Relaxed structures: Hf4Co7Ge6

In Hf4Co7Ge6, one Hf atom in 8 was replaced by Ti, Zr or Ta. All runs used one cell of 34 atoms, in which the atoms and the lattice relaxed.

Hf4Co7Ge6 (Im-3m), relaxed in r2SCAN:
{"group": "Im-3m", "cell": {"a": 7.779}, "sites": [["Co", "2a", 0, 0, 0], ["Co", "12d", 0, 0.25, 0.5], ["Ge", "12e", 0, 0, 0.3187], ["Hf", "8c", 0.25, 0.25, 0.25]]}

Hf4Co7Ge6 (Im-3m), relaxed in r2SCAN+SOC:
{"group": "Im-3m", "cell": {"a": 7.777}, "sites": [["Co", "2a", 0, 0, 0], ["Co", "12d", 0, 0.25, 0.5], ["Ge", "12e", 0, 0, 0.3186], ["Hf", "8c", 0.25, 0.25, 0.25]]}

Hf4Co7Ge6 (Im-3m), relaxed in HSE06:
{"group": "Im-3m", "cell": {"a": 7.762}, "sites": [["Co", "2a", 0, 0, 0], ["Co", "12d", 0, 0.25, 0.5], ["Ge", "12e", 0, 0, 0.3192], ["Hf", "8c", 0.25, 0.25, 0.25]]}

Ti substituting for Hf in Hf4Co7Ge6 (Im-3m), 1 in 8, relaxed in r2SCAN:
{"group": "R-3m", "cell": {"a": 10.959, "c": 13.463}, "sites": [["Co", "6c", 0, 0, 0.2519], ["Co", "18f", 0, 0.2471, 0], ["Co", "18g", 0, 0.2511, 0.5], ["Ge", "18h", 0.1042, 0.2084, 0.1429], ["Ge", "18h", 0.1068, 0.2137, 0.6432], ["Hf", "3b", 0, 0, 0.5], ["Hf", "9d", 0, 0.5, 0.5], ["Hf", "9e", 0, 0.5, 0], ["Ti", "3a", 0, 0, 0]]}

Ti substituting for Hf in Hf4Co7Ge6 (Im-3m), 1 in 8, relaxed in PBEsol:
{"group": "R-3m", "cell": {"a": 10.913, "c": 13.406}, "sites": [["Co", "6c", 0, 0, 0.2521], ["Co", "18f", 0, 0.2471, 0], ["Co", "18g", 0, 0.2512, 0.5], ["Ge", "18h", 0.1038, 0.2076, 0.1432], ["Ge", "18h", 0.1065, 0.2131, 0.6435], ["Hf", "3b", 0, 0, 0.5], ["Hf", "9d", 0, 0.5, 0.5], ["Hf", "9e", 0, 0.5, 0], ["Ti", "3a", 0, 0, 0]]}

Ti substituting for Hf in Hf4Co7Ge6 (Im-3m), 1 in 8, relaxed in r2SCAN+SOC:
{"group": "R-3m", "cell": {"a": 10.957, "c": 13.458}, "sites": [["Co", "6c", 0, 0, 0.2518], ["Co", "18f", 0, 0.2473, 0], ["Co", "18g", 0, 0.2511, 0.5], ["Ge", "18h", 0.1042, 0.2084, 0.1429], ["Ge", "18h", 0.1068, 0.2136, 0.6433], ["Hf", "3b", 0, 0, 0.5], ["Hf", "9d", 0, 0.5, 0.5], ["Hf", "9e", 0, 0.5, 0], ["Ti", "3a", 0, 0, 0]]}

Ti substituting for Hf in Hf4Co7Ge6 (Im-3m), 1 in 8, relaxed in HSE06:
{"group": "R-3m", "cell": {"a": 10.93, "c": 13.431}, "sites": [["Co", "6c", 0, 0, 0.2521], ["Co", "18f", 0, 0.2466, 0], ["Co", "18g", 0, 0.251, 0.5], ["Ge", "18h", 0.1042, 0.2085, 0.1428], ["Ge", "18h", 0.1072, 0.2144, 0.643], ["Hf", "3b", 0, 0, 0.5], ["Hf", "9d", 0, 0.5, 0.5], ["Hf", "9e", 0, 0.5, 0], ["Ti", "3a", 0, 0, 0]]}

Zr substituting for Hf in Hf4Co7Ge6 (Im-3m), 1 in 8, relaxed in r2SCAN:
{"group": "R-3m", "cell": {"a": 11.014, "c": 13.475}, "sites": [["Co", "6c", 0, 0, 0.2503], ["Co", "18f", 0, 0.2496, 0], ["Co", "18g", 0, 0.2511, 0.5], ["Ge", "18h", 0.106, 0.212, 0.1439], ["Ge", "18h", 0.1066, 0.2132, 0.6437], ["Hf", "3a", 0, 0, 0], ["Hf", "9d", 0, 0.5, 0.5], ["Hf", "9e", 0, 0.5, 0], ["Zr", "3b", 0, 0, 0.5]]}

Zr substituting for Hf in Hf4Co7Ge6 (Im-3m), 1 in 8, relaxed in PBEsol:
{"group": "R-3m", "cell": {"a": 10.966, "c": 13.417}, "sites": [["Co", "6c", 0, 0, 0.2503], ["Co", "18f", 0, 0.2496, 0], ["Co", "18g", 0, 0.251, 0.5], ["Ge", "18h", 0.1057, 0.2114, 0.1442], ["Ge", "18h", 0.1062, 0.2124, 0.644], ["Hf", "3a", 0, 0, 0], ["Hf", "9d", 0, 0.5, 0.5], ["Hf", "9e", 0, 0.5, 0], ["Zr", "3b", 0, 0, 0.5]]}

Zr substituting for Hf in Hf4Co7Ge6 (Im-3m), 1 in 8, relaxed in r2SCAN+SOC:
{"group": "R-3m", "cell": {"a": 11.011, "c": 13.471}, "sites": [["Co", "6c", 0, 0, 0.2503], ["Co", "18f", 0, 0.2495, 0], ["Co", "18g", 0, 0.2512, 0.5], ["Ge", "18h", 0.106, 0.2119, 0.1439], ["Ge", "18h", 0.1066, 0.2133, 0.6437], ["Hf", "3a", 0, 0, 0], ["Hf", "9d", 0, 0.5, 0.5], ["Hf", "9e", 0, 0.5, 0], ["Zr", "3b", 0, 0, 0.5]]}

Zr substituting for Hf in Hf4Co7Ge6 (Im-3m), 1 in 8, relaxed in HSE06:
{"group": "R-3m", "cell": {"a": 10.986, "c": 13.442}, "sites": [["Co", "6c", 0, 0, 0.2502], ["Co", "18f", 0, 0.2498, 0], ["Co", "18g", 0, 0.2512, 0.5], ["Ge", "18h", 0.1062, 0.2124, 0.1436], ["Ge", "18h", 0.1066, 0.2132, 0.6433], ["Hf", "3a", 0, 0, 0], ["Hf", "9d", 0, 0.5, 0.5], ["Hf", "9e", 0, 0.5, 0], ["Zr", "3b", 0, 0, 0.5]]}

Ta substituting for Hf in Hf4Co7Ge6 (Im-3m), 1 in 8, relaxed in r2SCAN:
{"group": "R-3m", "cell": {"a": 10.968, "c": 13.473}, "sites": [["Co", "6c", 0, 0, 0.2508], ["Co", "18f", 0, 0.2467, 0], ["Co", "18g", 0, 0.2507, 0.5], ["Ge", "18h", 0.1049, 0.2097, 0.1438], ["Ge", "18h", 0.1068, 0.2136, 0.6434], ["Hf", "3b", 0, 0, 0.5], ["Hf", "9d", 0, 0.5, 0.5], ["Hf", "9e", 0, 0.5, 0], ["Ta", "3a", 0, 0, 0]]}

Ta substituting for Hf in Hf4Co7Ge6 (Im-3m), 1 in 8, relaxed in PBEsol:
{"group": "R-3m", "cell": {"a": 10.925, "c": 13.417}, "sites": [["Co", "6c", 0, 0, 0.2509], ["Co", "18f", 0, 0.2469, 0], ["Co", "18g", 0, 0.2507, 0.5], ["Ge", "18h", 0.1046, 0.2091, 0.1441], ["Ge", "18h", 0.1065, 0.2129, 0.6437], ["Hf", "3b", 0, 0, 0.5], ["Hf", "9d", 0, 0.5, 0.5], ["Hf", "9e", 0, 0.5, 0], ["Ta", "3a", 0, 0, 0]]}

Ta substituting for Hf in Hf4Co7Ge6 (Im-3m), 1 in 8, relaxed in r2SCAN+SOC:
{"group": "R-3m", "cell": {"a": 10.966, "c": 13.469}, "sites": [["Co", "6c", 0, 0, 0.2508], ["Co", "18f", 0, 0.2468, 0], ["Co", "18g", 0, 0.2507, 0.5], ["Ge", "18h", 0.1048, 0.2097, 0.1438], ["Ge", "18h", 0.1068, 0.2135, 0.6434], ["Hf", "3b", 0, 0, 0.5], ["Hf", "9d", 0, 0.5, 0.5], ["Hf", "9e", 0, 0.5, 0], ["Ta", "3a", 0, 0, 0]]}

Ta substituting for Hf in Hf4Co7Ge6 (Im-3m), 1 in 8, relaxed in HSE06:
{"group": "R-3m", "cell": {"a": 10.945, "c": 13.426}, "sites": [["Co", "6c", 0, 0, 0.2514], ["Co", "18f", 0, 0.251, 0], ["Co", "18g", 0, 0.2504, 0.5], ["Ge", "18h", 0.1046, 0.2092, 0.1416], ["Ge", "18h", 0.1064, 0.2128, 0.6435], ["Hf", "3b", 0, 0, 0.5], ["Hf", "9d", 0, 0.5, 0.5], ["Hf", "9e", 0, 0.5, 0], ["Ta", "3a", 0, 0, 0]]}
